Relaxed structures: CdMnTe2

Films of CdMnTe2 with (100) faces were cut to different thicknesses. Each has the bulk's composition, and bare surfaces. Indices refer to the conventional cell of the ordered crystal (Pmn21). On the hexagonal axes of the simpler crystal in which Mn and Cd aren't told apart, (100) is of the type {11-20}. The in-plane lattice was held at the bulk's, and all atoms relaxed.

The (100) surface of CdMnTe2 (Pmn21), 4.6 Å film, spin-polarized, not the ground state, relaxed in PBE (GPAW):
8
Lattice="7.8666 0 0 0 7.4868 0 0 0 15.3024" pbc="T T F"
Te 0.709 4.757 6.232
Te 3.34 1.147 6.328
Mn 2.891 3.617 7.287
Cd 1.058 7.324 7.275
Cd 6.809 3.581 8.027
Mn 4.976 7.36 8.015
Te 4.526 4.891 8.975
Te 7.158 1.014 9.07

The (100) surface of CdMnTe2 (Pmn21), 6.9 Å film, spin-polarized, not the ground state, relaxed in PBE (GPAW):
12
Lattice="7.8666 0 0 0 7.4868 0 0 0 17.6049" pbc="T T F"
Te 0.552 4.642 6.292
Te 3.505 1.068 6.415
Mn 2.883 3.593 7.04
Cd 1.115 7.272 6.978
Mn 4.501 0.183 8.802
Te 7.147 0.977 8.802
Cd 7.313 3.882 8.802
Te 4.526 4.859 8.802
Mn 2.883 3.593 10.565
Cd 1.115 7.272 10.626
Te 3.505 1.068 11.19
Te 0.552 4.642 11.313

The (100) surface of CdMnTe2 (Pmn21), 9.2 Å film, spin-polarized, not the ground state, relaxed in PBE (GPAW):
16
Lattice="7.8666 0 0 0 7.4868 0 0 0 19.9073" pbc="T T F"
Te 0.604 4.632 6.247
Te 3.465 1.058 6.413
Cd 1.13 7.219 7.098
Mn 2.827 3.529 7.222
Mn 4.532 0.133 8.726
Cd 7.238 3.835 8.652
Te 7.142 0.956 8.852
Te 4.531 4.843 8.879
Te 3.336 1.099 11.028
Te 0.725 4.699 11.055
Mn 3.335 3.876 11.181
Cd 0.629 0.092 11.255
Mn 5.039 7.272 12.685
Cd 6.736 3.476 12.81
Te 4.401 4.801 13.494
Te 7.263 0.888 13.66
